Crystal record: CaPdSn4 (Cmcm)

This crystal was built from CaPdIn4 (Cmcm) by replacing In by Sn.

Method
r2SCAN: meta-GGA DFT (VASP), gave the structure
PBEsol: plane-wave DFT (GPAW), relaxed for itself
PET-OMat-S: machine-learned potential, relaxed for itself

Computing times, on virtual CPUs of a shared Intel Xeon server
Method | k-points | One run
r2SCAN (VASP) | 8×8×5 | not given
r2SCAN (GPAW) | 8×8×5 | 17 min on 8 CPUs
PBEsol (GPAW) | 8×8×5 | 4.8 min on 8 CPUs
PET-OMat-S | n/a | under 1 s on 1 CPU
One run is the wall time to compute the 12-atom cell from scratch, at fixed geometry with those k-points, plus any analysis of its bands, orbitals and charges, which differs between methods.

The density of states is a broadened average over interpolated bands, and can be 20% or more from the value at the Fermi level itself.

Properties
Formation energy (eV/atom): r2SCAN gives −0.373, PBEsol gives −0.457, PET-OMat-S gives −0.420
Volume per atom (Å³): r2SCAN gives 25.04, PBEsol gives 24.30, PET-OMat-S gives 25.64
Bulk modulus (GPa): PET-OMat-S gives 53
Density of states within 0.4 eV of E_F (states/eV per atom): r2SCAN gives 0.42, PBEsol gives 0.45

It has no band gap in r2SCAN.

Stability
At 0 K, PET-OMat-S finds no imaginary vibration in a supercell of 24 atoms.

Structure
data_CaPdSn4
_symmetry_space_group_name_H-M 'Cmcm'
_symmetry_Int_Tables_number 63
_cell_length_a 4.475
_cell_length_b 17.771
_cell_length_c 7.559
_cell_angle_alpha 90
_cell_angle_beta 90
_cell_angle_gamma 90
loop_
_atom_site_label
_atom_site_fract_x
_atom_site_fract_y
_atom_site_fract_z
Ca1 0 0.628 0.25
Pd1 0 0.2913 0.25
Sn1 0 0 0
Sn2 0 0.4429 0.25
Sn3 0 0.1866 0.5355